Trigonal Sc2Mn3Al from first principles

The starting structure is a calculated one from the Alexandria database (agm005844740).

How was it computed?
Quantum ESPRESSO relaxed the cell in PBEsol, with GBRV 1.5 ultrasoft PBEsol pseudopotentials, cutoffs of 40 Ry for the orbitals and 320 Ry for the density, and Gaussian smearing of 0.1 eV. That geometry also served for r2SCAN (GPAW) and mBEEF (VASP). A copy was also relaxed with the machine-learned potential PET-OMat-S.

Computing times, on virtual CPUs of a shared Intel Xeon server
Method | k-points | One run
PBEsol (Quantum ESPRESSO) | 9×9×9 | 2.1 min on 4 CPUs
r2SCAN (GPAW) | 9×9×9 | not given
mBEEF (VASP) | 9×9×9 | not given
PET-OMat-S | n/a | under 1 s on 1 CPU
PBEsol+DMFT (w2dynamics) | 10×10×10 | not given
One run is the wall time to compute the 6-atom cell from scratch, at fixed geometry with those k-points, plus any analysis of its bands, orbitals and charges, which differs between methods. DMFT's k-points and times are for primitive cells, which can have fewer atoms, and one run covers its bands and all the iterations of its loop.

The properties listed below are for a state with no moment on Mn. The formation energy's elemental references include antiferromagnetic fcc Mn. mBEEF is a meta-GGA that was fitted to molecules, solids and adsorption together. The density of states is a broadened average over interpolated bands, and can be 20% or more from the value at the Fermi level itself.

What does the calculation predict?
Property | Method and value
Formation energy (eV/atom) | PBEsol gives −0.237, PET-OMat-S gives −0.258
Volume per atom (Å³) | PBEsol gives 14.19, PET-OMat-S gives 14.85
Bulk modulus (GPa) | PET-OMat-S gives 113
Density of states within 0.4 eV of E_F (states/eV per atom) | PBEsol gives 0.98, r2SCAN gives 0.80, mBEEF gives 0.81

It has no band gap in PBEsol, and the states at the Fermi level are mainly Mn d and Sc d. Dynamical mean-field theory (PBEsol+DMFT in w2dynamics; U = 6 eV and J = 0.76 eV on Mn d) describes the paramagnet at 600 K. Such results depend on U and J. The paramagnet is a Fermi liquid. It has a mass enhancement of 1.4 and no large unscreened d moment.

What is known of its stability?
At 0 K, PET-OMat-S finds no imaginary vibration in a supercell of 48 atoms.

Where are the atoms?
Trigonal, R-3m (No. 166, hexagonal axes), with a = 4.829 Å, c = 12.647 Å
Al 3a (0, 0, 0)
Sc 6c (0, 0, 0.3814)
Mn 9d (0, 1/2, 1/2)